Crystal record: Pt3Cd (P4/mmm)

Pt3Cd was built from Pt3Au (P4/mmm) by replacing Au by Cd.

The geometry is from r2SCAN (500 eV cutoff) under symmetry constraints. Values from the hybrid HSE06 follow a separate relaxation.

Computing times, on virtual CPUs of a shared AMD EPYC server
Method | k-points | One run
r2SCAN | 13×13×5 | 34 s on 1 CPU
r2SCAN+rVV10 | 13×13×5 | 26 s on 1 CPU
HSE06 | 11×11×4 | 42 s on 4 CPUs
One run is the wall time to compute the 4-atom cell from scratch, at fixed geometry with those k-points, plus any analysis of its bands, orbitals and charges, which differs between methods.

The plasma energy is the unscreened one, from the bands' slopes on the Fermi surface, which was sampled on a fine grid of its own, and not on the k-mesh. It is not the plasmon's energy, which is shifted by transitions between bands. Among metals that have been measured, Drude fits to optical data mostly come within 10% of such values for simple and noble metals. They are up to about 40% lower for transition metals and their compounds, and lower still for strongly correlated ones. The mean over directions is a root mean square, and can be far from the value in any one direction: here the values in the basal plane and along c differ by a factor of up to 1.8. Spin-orbit coupling can matter with Pt: in tests on metals with 5d elements, it lowered the plasma energy by 5% typically and 17% at most. The resistivity is only the part that phonons cause in a perfect, ordered crystal, by the Boltzmann equation with harmonic phonons and no thermal expansion. In tests, half of 74 compounds measured 1.1 to 2 times r2SCAN's value, or 1.2 to 2.1 times PBEsol's, in part from their defects. A quarter measured more, carbides often several times as much, and a few about a third less than was computed. Spin-orbit coupling is left out, and can matter with Pt: in tests with Ta, W, Re, Ir and Pt, leaving it out put the resistivity 4 to 36% low. The mean over directions is the inverse of the mean conductivity, and is near a polycrystal's value. HSE06 tends to make a metal's bands too wide and its moments too large, so a GGA is often nearer to measurement.

Tetragonal, P4/mmm (No. 123), with a = 2.833 Å, c = 8.019 Å
Pt 1a (0, 0, 0), 2h (1/2, 1/2, 0.244)
Cd 1b (0, 0, 1/2)

Property | r2SCAN | HSE06
Formation energy (eV/atom) | −0.168 | −0.217
Volume per atom (Å³) | 16.09 | 15.99
Resistivity from phonons at 300 K (mean over directions), in μΩ cm | 14.8 | n/a
Drude plasma energy (mean over directions), in eV | 6.22 | n/a

It has no band gap in r2SCAN, and the states at the Fermi level are mainly Pt d. It has none in HSE06 either.

At 0 K, r2SCAN finds no imaginary vibration in a supercell of 200 atoms.